IrCoGe (P4/nmm)

IrCoGe was derived from RuCoSi (P4/nmm) by replacing Ru by Ir, then replacing Si by Ge.

r2SCAN: meta-GGA DFT (VASP), gave the structure
PBEsol: plane-wave DFT (VASP), relaxed for itself
PET-OMat-S: machine-learned potential, relaxed for itself
MS2: meta-GGA DFT (GPAW), at the r2SCAN geometry

Computing times, on virtual CPUs of a shared Intel Xeon server
Method | k-points | One run
r2SCAN (VASP) | 11×11×7 | not given
PBEsol (VASP) | 11×11×7 | not given
MS2 (GPAW) | 11×11×7 | 4.7 min on 8 CPUs
PET-OMat-S | n/a | under 1 s on 1 CPU
PBEsol+DMFT (w2dynamics) | 10×10×6 | not given
One run is the wall time to compute the 6-atom cell from scratch, at fixed geometry with those k-points, plus any analysis of its bands, orbitals and charges, which differs between methods. DMFT's k-points and times are for primitive cells, which can have fewer atoms, and one run covers its bands and all the iterations of its loop.

r2SCAN tends to overstate a metal's moments. Optical values are for the mean permittivity over polarisations, from direct transitions, broadened by 0.1 eV or more, and lack excitons, local fields and phonons. They have a k-mesh of their own (18×18×12), which can leave them a few per cent off. Free electrons have Gaussian fillings of 0.2 eV here, and an assumed damping of 0.1 eV. In tests on known metals, the reflectance of orange or red light was typically 5 points off, but up to 30 in coloured ones such as copper and gold. In tests on known crystals, the index and extinction at 193 nm were typically 0.1 off, and at times 0.6. Bulk IrCoGe (IrCoGe) was computed with parallel spins. At its relaxed geometry under PBEsol, one antiparallel start ends within 15 meV per magnetic atom, so the true order is left open. That test may not hold for r2SCAN, which finds much larger moments.

{"space_group": "P4/nmm (No. 129, origin choice 1)", "abc_angstrom": [3.644, 3.644, 6.055], "angles": [90, 90, 90], "sites": [["Ge", "2c", 0, 0.5, 0.2632], ["Co", "2a", 0, 0, 0], ["Ir", "2c", 0.5, 0, 0.3371]]}

Property | r2SCAN | PBEsol | PET-OMat-S | MS2
Formation energy (eV/atom) | −0.060 | −0.090 | −0.067 | n/a
Spin moment per atom (μB) | 0.61 | 0.36 | n/a | 0.62
Volume per atom (Å³) | 13.40 | 13.05 | 13.56 | n/a
Reflectance at 589 nm (%) | 52.8 | 51.6 | n/a | n/a
Refractive index at 589 nm | 3.61 | 3.41 | n/a | n/a
Extinction coefficient at 193 nm | 2.22 | 2.33 | n/a | n/a

It has no band gap in r2SCAN, and the states at the Fermi level are mainly Co d and Ir d. Dynamical mean-field theory (PBEsol+DMFT in w2dynamics; U = 7.3 eV and J = 0.88 eV on Co d) describes the paramagnet at 600 K. Such results depend on U and J. The paramagnet is a Fermi liquid. It has a mass enhancement of 1.5 and no large unscreened d moment.

At 0 K, PET-OMat-S finds a vibration that is very soft or unstable.